Magnetic moments of Tm2Ni3Si4 (Cmce)

The starting structure is that of Hf2Ni3Si4 (Cmce), with Hf replaced by Tm.

VASP relaxed the atoms and the lattice in PBE, with PBE PAW potentials (Si, Ni_pv, Tm_3), a 520 eV cutoff, Gaussian smearing of 0.1 eV and 5×5×4 k-points along the computed cell's own vectors. The spins are collinear and spin–orbit coupling is left out, so no moment has an orbital part. An atom's moment is the part within a sphere round it, so the atoms' moments needn't add up to the cell's.

Computing times, on virtual CPUs of a shared Intel Xeon server
Method | k-points | Work | Runs | Total CPU time
PBE (VASP) | 5×5×4 | 1 cell of 18 atoms, relaxed | 4 | 2.8 h
A total includes any relaxation, mostly from another method's geometry, and further runs for band edges, spin states, other properties or references, whose cells and meshes can differ.

The 4f electrons of Tm are frozen in the core, as in Tm³⁺, so no computed moment includes theirs. By Hund's rules the free ion has 7 μB, from spin and orbit together, and a crystal's field can lower that. The PBE formation energy is against the pure elements, each relaxed by the same method, and has no fitted corrections. In a test on known compounds, such values lay typically 0.05 eV per atom from measured enthalpies, and over 0.18 in one case of ten. It doesn't show whether the crystal is stable against other compounds.

The crystal is orthorhombic, Cmce (No. 64), with a = 5.319 Å, b = 14.107 Å, c = 7.030 Å. These and the sites are of the conventional cell, and the computed one has 18 atoms.

Element | Site | Position | Spin moment in PBE, without the 4f electrons of Tm (μB)
Si | 8f | 0, 0.3189, 0.4833 | 0.00
Si | 8e | 1/4, 0.0639, 1/4 | 0.00
Ni | 8e | 1/4, 0.2293, 1/4 | 0.00
Ni | 4a | 0, 0, 0 | 0.00
Tm | 8f | 0, 0.3927, 0.0977 | 0.00

Property | Method and value
Net spin moment of the 18-atom cell, without the 4f electrons of Tm | PBE gives 0.00 μB
Formation energy | PBE gives −0.734 eV/atom
Volume | PBE gives 14.65 Å³ per atom

In PBE the state given has no atom with a moment of 0.1 μB or more, and no gap or one of under 0.1 eV. Its spins started with sizes of 1.5 μB on Ni. The crystal was first relaxed from a start with parallel spins, and two other patterns of signs were then tried at that geometry. Both ended with much the same moments as the first. An order that wasn't tried may lie lower. The relaxation kept the symmetry of the atoms and their starting spins. Any distortions of under 0.02 Å were then averaged out.